Relaxed structures: Pd3NiGe2Si2

In Pd3NiGe2Si2, every Ni atom was replaced by Ru or Pt. Each began in the structure of Pd3NiGe2Si2, and the atoms and the lattice relaxed within its symmetry.

Pd3PtGe2Si2 (Pm), held on the lattice of Pd3NiGe2Si2, relaxed in PBE (VASP):
{"group": "Pm", "cell": {"a": 5.597, "b": 3.514, "c": 6.169, "beta": 90.01}, "sites": [["Ge", "1b", 0.3256, 0.5, 0.9229], ["Ge", "1b", 0.8209, 0.5, 0.5792], ["Pd", "1a", 0.0031, 0, 0.8123], ["Pd", "1a", 0.501, 0, 0.6841], ["Pd", "1b", 0.492, 0.5, 0.3095], ["Pt", "1b", 0.9931, 0.5, 0.1925], ["Si", "1a", 0.179, 0, 0.42], ["Si", "1a", 0.6854, 0, 0.0794]]}
